Relaxed structures: YGe2SbTe5

The amount of Pb in YGe2SbTe5 was varied, by putting it in place of one Sb atom in cells of 63 and 36 atoms. In each cell the atoms and the lattice relaxed.

Pb substituting for Sb in YGe2SbTe5 (P3m1), 14.3% Pb, relaxed in rVV10:
{"group": "P3", "cell": {"a": 11.49, "c": 17.598}, "sites": [["Ge", "1b", "1/3", "2/3", 0.8912], ["Ge", "1c", "2/3", "1/3", 0.0958], ["Ge", "3d", 0.0485, 0.8095, 0.892], ["Ge", "3d", 0.0961, 0.6195, 0.095], ["Ge", "3d", 0.238, 0.0477, 0.095], ["Ge", "3d", 0.4782, 0.0978, 0.8923], ["Pb", "1a", 0, 0, 0.6803], ["Sb", "3d", 0.1453, 0.427, 0.6742], ["Sb", "3d", 0.428, 0.2885, 0.6735], ["Te", "1a", 0, 0, 0.0065], ["Te", "1b", "1/3", "2/3", 0.2098], ["Te", "1b", "1/3", "2/3", 0.5798], ["Te", "1c", "2/3", "1/3", 0.4189], ["Te", "1c", "2/3", "1/3", 0.8048], ["Te", "3d", 0.0458, 0.8092, 0.2108], ["Te", "3d", 0.0486, 0.8025, 0.5786], ["Te", "3d", 0.0951, 0.6199, 0.8038], ["Te", "3d", 0.0959, 0.6169, 0.4162], ["Te", "3d", 0.1436, 0.4293, 0.0063], ["Te", "3d", 0.238, 0.0473, 0.4188], ["Te", "3d", 0.2419, 0.0488, 0.8059], ["Te", "3d", 0.4279, 0.2844, 0.0068], ["Te", "3d", 0.4732, 0.0952, 0.5794], ["Te", "3d", 0.4763, 0.0958, 0.2109], ["Y", "1a", 0, 0, 0.3202], ["Y", "3d", 0.1433, 0.4275, 0.3184], ["Y", "3d", 0.4289, 0.286, 0.3196]]}

Pb substituting for Sb in YGe2SbTe5 (P3m1), 25% Pb, relaxed in rVV10:
{"group": "P3m1", "cell": {"a": 8.665, "c": 17.742}, "sites": [["Ge", "1b", "1/3", "2/3", 0.1054], ["Ge", "1c", "2/3", "1/3", 0.9042], ["Ge", "3d", 0.1666, 0.3332, 0.9057], ["Ge", "3d", 0.3321, 0.1661, 0.1094], ["Pb", "1a", 0, 0, 0.319], ["Sb", "3d", 0.5026, 0.0053, 0.3296], ["Te", "1a", 0, 0, 0.9935], ["Te", "1b", "1/3", "2/3", 0.4218], ["Te", "1b", "1/3", "2/3", 0.7884], ["Te", "1c", "2/3", "1/3", 0.1967], ["Te", "1c", "2/3", "1/3", 0.5859], ["Te", "3d", 0.167, 0.3341, 0.5814], ["Te", "3d", 0.1689, 0.3377, 0.1926], ["Te", "3d", 0.3315, 0.1658, 0.7876], ["Te", "3d", 0.3394, 0.1697, 0.4222], ["Te", "3d", 0.5005, 0.001, 0.9919], ["Y", "1a", 0, 0, 0.6796], ["Y", "3d", 0.0007, 0.5004, 0.6815]]}
